Orthorhombic Pb3ZrHf2O9 from first principles

This crystal was built from Pb3ZrTi2O9 (Cmm2; itself made from PbTiO3 by substitution) by replacing Ti by Hf.

How was it computed?
GPAW relaxed the cell in PBE, with GPAW's PBE PAW data sets, plane waves to 800 eV, Gaussian smearing of 0.1 eV. That geometry also served for mBJ (VASP). A copy was also relaxed with the machine-learned potential MACE-MPA-0.

Computing times, on virtual CPUs of a shared server
Method | k-points | One run
PBE (GPAW) | 6×6×7 | 7.5 min on 8 CPUs
mBJ (VASP) | 6×6×7 | not given
MACE-MPA-0 | n/a | under 1 s on 1 CPU
One run is the wall time to compute the 15-atom cell from scratch, at fixed geometry with those k-points, plus any analysis of its bands, orbitals and charges, which differs between methods.

A machine-learned potential finds that this structure, once disturbed, distorts and gains at least 9 meV per atom. Spin-orbit coupling is left out of the properties listed below, though the crystal holds Pb.

What does the calculation predict?
Band gap (eV): PBE gives 2.21, mBJ gives 3.25
Formation energy (eV/atom): PBE gives −2.488, MACE-MPA-0 gives −2.678
Volume per atom (Å³): PBE gives 14.74, MACE-MPA-0 gives 14.78
Harmonic-mean electron mass (m_e): mBJ gives 0.380

In PBE the gap is indirect; the valence edge is mainly O p and Pb s; the conduction edge is mainly Pb p.

What is known of its stability?
At 0 K, MACE-MPA-0 finds it unstable, with imaginary vibration at the zone centre (down to 60i cm⁻¹).

Where are the atoms?
data_Pb3ZrHf2O9
_symmetry_space_group_name_H-M 'Cmm2'
_symmetry_Int_Tables_number 35
_cell_length_a 5.885
_cell_length_b 17.654
_cell_length_c 4.257
_cell_angle_alpha 90
_cell_angle_beta 90
_cell_angle_gamma 90
loop_
_atom_site_label
_atom_site_fract_x
_atom_site_fract_y
_atom_site_fract_z
O1 0.25 0.25 0.5091
O2 0.2505 0.0834 0.5102
O3 0 0.3327 0.9748
O4 0 0 0.9767
Hf1 0 0.3333 0.4463
Zr1 0 0 0.4406
Pb1 0 0.1671 0.8712
Pb2 0 0.5 0.8684